Relaxed structures: InGaAsSb

The amount of Sn in strained InGaAsSb was varied, by putting it in place of one Sb atom in cells of 36 and 16 atoms. In each cell the atoms and the lattice normal to the strained plane relaxed.

InGaAsSb (P3m1), under +0.5% of biaxial strain in the (0001) plane (on the ordered crystal's own axes), relaxed in PBE (VASP):
{"group": "P3m1", "cell": {"a": 4.393, "c": 7.247}, "sites": [["As", "1c", "2/3", "1/3", 0.3871], ["Ga", "1a", 0, 0, 0.4856], ["In", "1c", "2/3", "1/3", 0.0172], ["Sb", "1a", 0, 0, 0.8581]]}

Sn substituting for Sb in InGaAsSb (P3m1), under +0.5% of biaxial strain in the (0001) plane (on the ordered crystal's own axes), 11.1% Sn, relaxed in PBE (VASP):
{"group": "R3m", "cell": {"a": 13.178, "c": 21.831}, "sites": [["As", "9b", 0.1104, 0.5552, 0.2412], ["As", "9b", 0.1106, 0.5553, 0.5738], ["As", "9b", 0.111, 0.5555, 0.9051], ["Ga", "3a", 0, 0, 0.2732], ["Ga", "3a", 0, 0, 0.6071], ["Ga", "3a", 0, 0, 0.9397], ["Ga", "18c", 0.0004, 0.3347, 0.9395], ["In", "9b", 0.1085, 0.217, 0.4521], ["In", "9b", 0.1093, 0.5547, 0.7823], ["In", "9b", 0.1105, 0.5552, 0.451], ["Sb", "3a", 0, 0, 0.0636], ["Sb", "3a", 0, 0, 0.7312], ["Sb", "18c", 0.0005, 0.3359, 0.0635], ["Sn", "3a", 0, 0, 0.3946]]}

Sn substituting for Sb in InGaAsSb (P3m1), under +0.5% of biaxial strain in the (0001) plane (on the ordered crystal's own axes), 25% Sn, relaxed in PBE (VASP):
16
Lattice="2.1964 -3.8043 -7.3188 -2.1964 3.8043 -7.3188 8.7856 0 0" pbc="T T T"
As 2.203 -1.264 -11.755
As 6.581 -1.267 -11.803
Ga 2.186 1.29 -11.092
Ga 6.602 1.276 -11.085
Sb 4.419 -2.569 -8.371
Sb 8.756 -2.553 -8.35
Sb 2.181 1.307 -8.371
Sn 6.611 1.28 -8.432
In 2.207 -1.262 -7.244
In 6.573 -1.214 -7.156
In 4.432 2.495 -7.156
In -0.036 2.515 -7.107
As 2.199 -1.267 -4.546
As 6.587 -1.276 -4.484
Ga 2.21 1.248 -3.773
Ga 6.574 1.259 -3.754
